Sr3La4O9 (R32)

Sr3La4O9 was modelled from Ba3Lu4O9 (R32) by replacing Lu by La, then replacing Ba by Sr.

Structure relaxed by r2SCAN in our DFT code. Also run on that structure: the hybrid HSE06 (VASP). Relaxed separately: PBEsol (our DFT code).

Computing times, on virtual CPUs of a shared AMD EPYC server
Method | k-points | One run
r2SCAN (our DFT code) | 5×5×5 | 2.4 min on 1 CPU
PBEsol (our DFT code) | 5×5×5 | 62 s on 1 CPU
MN12-L (VASP) | 5×5×5 | not given
r2SCAN+D4 (our DFT code) | 5×5×5 | 2 min on 2 CPUs
r2SCAN0 (our DFT code) | 3×3×3 | 90 s on 2 CPUs
HSE06 (VASP) | 3×3×3 | not given
One run is the wall time to compute the 16-atom cell from scratch, at fixed geometry with those k-points, plus any analysis of its bands, orbitals and charges, which differs between methods.

A machine-learned potential finds that this structure, once disturbed, distorts and gains at least 9 meV per atom.

The crystal is trigonal (R32). Its primitive cell in fractional coordinates:
a, b, c = 6.212, 6.212, 9.62 Å; α, β, γ = 108.84°, 90°, 120°
O 0.6134 0 0
O 0.3866 0.3866 0
O 0 0.6134 0
O 0.1907 0.7341 0.6704
O 0.5434 0.4797 0.6704
O 0.9363 0.127 0.6704
O 0.8093 0.873 0.3296
O 0.4566 0.2659 0.3296
O 0.0637 0.5203 0.3296
Sr 0 0 0
Sr 0.5903 0.1806 0.7709
Sr 0.4097 0.8194 0.2291
La 0.8484 0.6968 0.5452
La 0.1516 0.3032 0.4548
La 0.7191 0.4382 0.1574
La 0.2809 0.5618 0.8426

La has 6 O at 2.31 to 2.70 Å.

At 0 K, r2SCAN finds it unstable, with imaginary vibration at the zone centre (down to 58i cm⁻¹).

Property | r2SCAN | HSE06 | PBEsol
Band gap (eV) | 3.53 | 4.59 | 2.99
Formation energy (eV/atom) | −3.302 | n/a | −3.104
Volume per atom (Å³) | 18.64 | n/a | 18.19
Bulk modulus (GPa) | n/a | n/a | 100
Harmonic-mean electron mass (m_e) | 0.541 | n/a | 0.498
Harmonic-mean hole mass (m_e) | 2.50 | n/a | 2.34

In r2SCAN the gap is direct; the valence edge is mainly O p; the conduction edge is mainly La s and Sr s.